Relaxed structures: TiSnS4

In TiSnS4, one Ti atom in 5 was replaced by Al, Ga or In. All runs used one cell of 30 atoms, in which the atoms and the lattice relaxed.

TiSnS4 (I-4), relaxed in r2SCAN (VASP):
{"group": "I-4", "cell": {"a": 5.632, "c": 10.161}, "sites": [["S", "8g", 0.2393, 0.2561, 0.3693], ["Sn", "2a", 0, 0, 0], ["Ti", "2c", 0, 0.5, 0.25]]}

Al substituting for Ti in TiSnS4 (I-4), 1 in 5, spin-polarized, relaxed in r2SCAN (VASP):
{"group": "I-4", "cell": {"a": 12.511, "c": 10.157}, "sites": [["Al", "2c", 0, 0.5, 0.25], ["S", "8g", 0.0406, 0.355, 0.1286], ["S", "8g", 0.0465, 0.8467, 0.8685], ["S", "8g", 0.0529, 0.8512, 0.3689], ["S", "8g", 0.0544, 0.3464, 0.6303], ["S", "8g", 0.2456, 0.247, 0.8701], ["Sn", "2a", 0, 0, 0], ["Sn", "8g", 0.1002, 0.6958, 0.4975], ["Ti", "8g", 0.1002, 0.1995, 0.7494]]}

Al substituting for Ti in TiSnS4 (I-4), 1 in 5, spin-polarized, relaxed in PBEsol (Quantum ESPRESSO):
{"group": "I-4", "cell": {"a": 12.169, "c": 10.099}, "sites": [["Al", "2d", 0, 0.5, 0.75], ["S", "8g", 0.0376, 0.6522, 0.8693], ["S", "8g", 0.0485, 0.1451, 0.6298], ["S", "8g", 0.0524, 0.1562, 0.1333], ["S", "8g", 0.0569, 0.6479, 0.369], ["S", "8g", 0.2423, 0.2502, 0.8679], ["Sn", "2a", 0, 0, 0], ["Sn", "8g", 0.1021, 0.3051, 0.5023], ["Ti", "8g", 0.0993, 0.8004, 0.2517]]}

Ga substituting for Ti in TiSnS4 (I-4), 1 in 5, spin-polarized, relaxed in r2SCAN (VASP):
{"group": "I-4", "cell": {"a": 12.498, "c": 10.166}, "sites": [["Ga", "2c", 0, 0.5, 0.25], ["S", "8g", 0.0406, 0.3531, 0.1271], ["S", "8g", 0.0465, 0.8466, 0.8686], ["S", "8g", 0.0527, 0.8508, 0.3688], ["S", "8g", 0.0546, 0.3465, 0.6302], ["S", "8g", 0.2461, 0.2467, 0.8694], ["Sn", "2a", 0, 0, 0], ["Sn", "8g", 0.1005, 0.696, 0.4984], ["Ti", "8g", 0.1004, 0.1994, 0.7492]]}

Ga substituting for Ti in TiSnS4 (I-4), 1 in 5, spin-polarized, relaxed in PBEsol (Quantum ESPRESSO):
{"group": "I-4", "cell": {"a": 12.151, "c": 10.123}, "sites": [["Ga", "2d", 0, 0.5, 0.75], ["S", "8g", 0.0374, 0.6534, 0.8714], ["S", "8g", 0.0478, 0.146, 0.631], ["S", "8g", 0.0523, 0.1565, 0.1328], ["S", "8g", 0.0571, 0.6483, 0.3691], ["S", "8g", 0.2422, 0.2511, 0.867], ["Sn", "2a", 0, 0, 0], ["Sn", "8g", 0.1023, 0.3044, 0.5013], ["Ti", "8g", 0.0996, 0.8007, 0.2516]]}

In substituting for Ti in TiSnS4 (I-4), 1 in 5, spin-polarized, relaxed in r2SCAN (VASP):
{"group": "I-4", "cell": {"a": 12.549, "c": 10.245}, "sites": [["In", "2c", 0, 0.5, 0.25], ["S", "8g", 0.0448, 0.8474, 0.8682], ["S", "8g", 0.0478, 0.3416, 0.1195], ["S", "8g", 0.0518, 0.3449, 0.6295], ["S", "8g", 0.0548, 0.8526, 0.3734], ["S", "8g", 0.2447, 0.7506, 0.139], ["Sn", "2a", 0, 0, 0], ["Sn", "8g", 0.1052, 0.7002, 0.5039], ["Ti", "8g", 0.1005, 0.1991, 0.7471]]}

In substituting for Ti in TiSnS4 (I-4), 1 in 5, spin-polarized, relaxed in PBEsol (Quantum ESPRESSO):
{"group": "I-4", "cell": {"a": 12.167, "c": 10.209}, "sites": [["In", "2d", 0, 0.5, 0.75], ["S", "8g", 0.0443, 0.6647, 0.88], ["S", "8g", 0.0493, 0.1442, 0.6278], ["S", "8g", 0.0505, 0.1565, 0.1322], ["S", "8g", 0.0551, 0.65, 0.3701], ["S", "8g", 0.2409, 0.2555, 0.8585], ["Sn", "2a", 0, 0, 0], ["Sn", "8g", 0.1064, 0.2998, 0.4958], ["Ti", "8g", 0.1003, 0.801, 0.2528]]}
